Relaxed structures: YbNiIn2

A uniaxial stress strained YbNiIn2 along [010]. Positive strain is tensile. The atoms and the rest of the lattice relaxed, so that the only stress is the imposed one.

YbNiIn2 (Cmcm), relaxed in r2SCAN:
{"group": "Cmcm", "cell": {"a": 4.28, "b": 10.283, "c": 7.533}, "sites": [["In", "8f", 0, 0.352, 0.5515], ["Ni", "4c", 0, 0.218, 0.25], ["Yb", "4c", 0, 0.0625, 0.75]]}

YbNiIn2 (Cmcm), relaxed in PBEsol:
{"group": "Cmcm", "cell": {"a": 4.232, "b": 10.151, "c": 7.515}, "sites": [["In", "8f", 0, 0.3533, 0.5515], ["Ni", "4c", 0, 0.219, 0.25], ["Yb", "4c", 0, 0.0632, 0.75]]}

YbNiIn2 (Cmcm), -1% uniaxial strain along [010], relaxed in r2SCAN:
{"group": "Cmcm", "cell": {"a": 4.294, "b": 10.183, "c": 7.548}, "sites": [["In", "8f", 0, 0.3522, 0.5517], ["Ni", "4c", 0, 0.2182, 0.25], ["Yb", "4c", 0, 0.0628, 0.75]]}

YbNiIn2 (Cmcm), -1% uniaxial strain along [010], relaxed in PBEsol:
{"group": "Cmcm", "cell": {"a": 4.245, "b": 10.05, "c": 7.532}, "sites": [["In", "8f", 0, 0.3535, 0.5517], ["Ni", "4c", 0, 0.2192, 0.25], ["Yb", "4c", 0, 0.0635, 0.75]]}

YbNiIn2 (Cmcm), -2% uniaxial strain along [010], relaxed in r2SCAN:
{"group": "Cmcm", "cell": {"a": 4.306, "b": 10.08, "c": 7.569}, "sites": [["In", "8f", 0, 0.3525, 0.5519], ["Ni", "4c", 0, 0.2186, 0.25], ["Yb", "4c", 0, 0.063, 0.75]]}

YbNiIn2 (Cmcm), -2% uniaxial strain along [010], relaxed in PBEsol:
{"group": "Cmcm", "cell": {"a": 4.26, "b": 9.948, "c": 7.549}, "sites": [["In", "8f", 0, 0.3536, 0.552], ["Ni", "4c", 0, 0.2196, 0.25], ["Yb", "4c", 0, 0.0635, 0.75]]}

YbNiIn2 (Cmcm), -3% uniaxial strain along [010], relaxed in r2SCAN:
{"group": "Cmcm", "cell": {"a": 4.315, "b": 9.978, "c": 7.597}, "sites": [["In", "8f", 0, 0.3526, 0.5521], ["Ni", "4c", 0, 0.2193, 0.25], ["Yb", "4c", 0, 0.063, 0.75]]}

YbNiIn2 (Cmcm), -3% uniaxial strain along [010], relaxed in PBEsol:
{"group": "Cmcm", "cell": {"a": 4.269, "b": 9.847, "c": 7.577}, "sites": [["In", "8f", 0, 0.3536, 0.5522], ["Ni", "4c", 0, 0.2203, 0.25], ["Yb", "4c", 0, 0.0635, 0.75]]}

YbNiIn2 (Cmcm), -3% uniaxial strain along [010], other dimensions held, relaxed in r2SCAN:
{"group": "Cmcm", "cell": {"a": 4.28, "b": 9.978, "c": 7.532}, "sites": [["In", "8f", 0, 0.3532, 0.5519], ["Ni", "4c", 0, 0.2186, 0.25], ["Yb", "4c", 0, 0.0634, 0.75]]}

YbNiIn2 (Cmcm), -3% uniaxial strain along [010], other dimensions held, relaxed in PBEsol:
{"group": "Cmcm", "cell": {"a": 4.232, "b": 9.847, "c": 7.513}, "sites": [["In", "8f", 0, 0.3542, 0.552], ["Ni", "4c", 0, 0.2197, 0.25], ["Yb", "4c", 0, 0.0639, 0.75]]}
